Relaxed structures: BaCu2O2

A uniaxial stress strained BaCu2O2 along [001]. Positive strain is tensile. The atoms and the rest of the lattice relaxed, so that the only stress is the imposed one.

BaCu2O2 (I41/amd), relaxed in optB88-vdW (SIESTA):
{"group": "I4_1/amd", "origin": 2, "cell": {"a": 5.704, "c": 10.225}, "sites": [["Ba", "4b", 0, 0.25, 0.375], ["Cu", "8c", 0, 0, 0], ["O", "8e", 0, 0.25, 0.1174]]}

BaCu2O2 (I41/amd), +1% uniaxial strain along [001], relaxed in HSE06 (VASP):
{"group": "I4_1/amd", "origin": 2, "cell": {"a": 5.731, "c": 10.165}, "sites": [["Ba", "4b", 0, 0.25, 0.375], ["Cu", "8c", 0, 0, 0], ["O", "8e", 0, 0.25, 0.1142]]}

BaCu2O2 (I41/amd), +1% uniaxial strain along [001], relaxed in PBEsol (Quantum ESPRESSO):
{"group": "I4_1/amd", "origin": 2, "cell": {"a": 5.652, "c": 10.105}, "sites": [["Ba", "4b", 0, 0.25, 0.375], ["Cu", "8c", 0, 0, 0], ["O", "8e", 0, 0.25, 0.1143]]}

BaCu2O2 (I41/amd), +1% uniaxial strain along [001], relaxed in r2SCAN (VASP):
{"group": "I4_1/amd", "origin": 2, "cell": {"a": 5.7, "c": 10.158}, "sites": [["Ba", "4b", 0, 0.25, 0.375], ["Cu", "8c", 0, 0, 0], ["O", "8e", 0, 0.25, 0.114]]}

BaCu2O2 (I41/amd), +1% uniaxial strain along [001], relaxed in optB88-vdW (SIESTA):
{"group": "I4_1/amd", "origin": 2, "cell": {"a": 5.681, "c": 10.33}, "sites": [["Ba", "4b", 0, 0.25, 0.375], ["Cu", "8c", 0, 0, 0], ["O", "8e", 0, 0.25, 0.1175]]}

BaCu2O2 (I41/amd), +2% uniaxial strain along [001], relaxed in HSE06 (VASP):
{"group": "I4_1/amd", "origin": 2, "cell": {"a": 5.7, "c": 10.265}, "sites": [["Ba", "4b", 0, 0.25, 0.375], ["Cu", "8c", 0, 0, 0], ["O", "8e", 0, 0.25, 0.1143]]}

BaCu2O2 (I41/amd), +2% uniaxial strain along [001], relaxed in PBEsol (Quantum ESPRESSO):
{"group": "I4_1/amd", "origin": 2, "cell": {"a": 5.628, "c": 10.206}, "sites": [["Ba", "4b", 0, 0.25, 0.375], ["Cu", "8c", 0, 0, 0], ["O", "8e", 0, 0.25, 0.1143]]}

BaCu2O2 (I41/amd), +2% uniaxial strain along [001], relaxed in r2SCAN (VASP):
{"group": "I4_1/amd", "origin": 2, "cell": {"a": 5.676, "c": 10.259}, "sites": [["Ba", "4b", 0, 0.25, 0.375], ["Cu", "8c", 0, 0, 0], ["O", "8e", 0, 0.25, 0.114]]}

BaCu2O2 (I41/amd), +2% uniaxial strain along [001], relaxed in optB88-vdW (SIESTA):
{"group": "I4_1/amd", "origin": 2, "cell": {"a": 5.658, "c": 10.432}, "sites": [["Ba", "4b", 0, 0.25, 0.375], ["Cu", "8c", 0, 0, 0], ["O", "8e", 0, 0.25, 0.1174]]}

BaCu2O2 (I41/amd), +3% uniaxial strain along [001], relaxed in HSE06 (VASP):
{"group": "I4_1/amd", "origin": 2, "cell": {"a": 5.674, "c": 10.366}, "sites": [["Ba", "4b", 0, 0.25, 0.375], ["Cu", "8c", 0, 0, 0], ["O", "8e", 0, 0.25, 0.1142]]}

BaCu2O2 (I41/amd), +3% uniaxial strain along [001], relaxed in PBEsol (Quantum ESPRESSO):
{"group": "I4_1/amd", "origin": 2, "cell": {"a": 5.607, "c": 10.306}, "sites": [["Ba", "4b", 0, 0.25, 0.375], ["Cu", "8c", 0, 0, 0], ["O", "8e", 0, 0.25, 0.1142]]}

BaCu2O2 (I41/amd), +3% uniaxial strain along [001], relaxed in r2SCAN (VASP):
{"group": "I4_1/amd", "origin": 2, "cell": {"a": 5.654, "c": 10.36}, "sites": [["Ba", "4b", 0, 0.25, 0.375], ["Cu", "8c", 0, 0, 0], ["O", "8e", 0, 0.25, 0.1139]]}

BaCu2O2 (I41/amd), +3% uniaxial strain along [001], relaxed in optB88-vdW (SIESTA):
{"group": "I4_1/amd", "origin": 2, "cell": {"a": 5.637, "c": 10.534}, "sites": [["Ba", "4b", 0, 0.25, 0.375], ["Cu", "8c", 0, 0, 0], ["O", "8e", 0, 0.25, 0.1173]]}

BaCu2O2 (I41/amd), +3% uniaxial strain along [001], other dimensions held, relaxed in HSE06 (VASP):
{"group": "I4_1/amd", "origin": 2, "cell": {"a": 5.752, "c": 10.366}, "sites": [["Ba", "4b", 0, 0.25, 0.375], ["Cu", "8c", 0, 0, 0], ["O", "8e", 0, 0.25, 0.1126]]}

BaCu2O2 (I41/amd), +3% uniaxial strain along [001], other dimensions held, relaxed in PBEsol (Quantum ESPRESSO):
{"group": "I4_1/amd", "origin": 2, "cell": {"a": 5.677, "c": 10.306}, "sites": [["Ba", "4b", 0, 0.25, 0.375], ["Cu", "8c", 0, 0, 0], ["O", "8e", 0, 0.25, 0.1127]]}

BaCu2O2 (I41/amd), +3% uniaxial strain along [001], other dimensions held, relaxed in r2SCAN (VASP):
{"group": "I4_1/amd", "origin": 2, "cell": {"a": 5.726, "c": 10.36}, "sites": [["Ba", "4b", 0, 0.25, 0.375], ["Cu", "8c", 0, 0, 0], ["O", "8e", 0, 0.25, 0.1124]]}

BaCu2O2 (I41/amd), +3% uniaxial strain along [001], other dimensions held, relaxed in optB88-vdW (SIESTA):
{"group": "I4_1/amd", "origin": 2, "cell": {"a": 5.705, "c": 10.534}, "sites": [["Ba", "4b", 0, 0.25, 0.375], ["Cu", "8c", 0, 0, 0], ["O", "8e", 0, 0.25, 0.116]]}
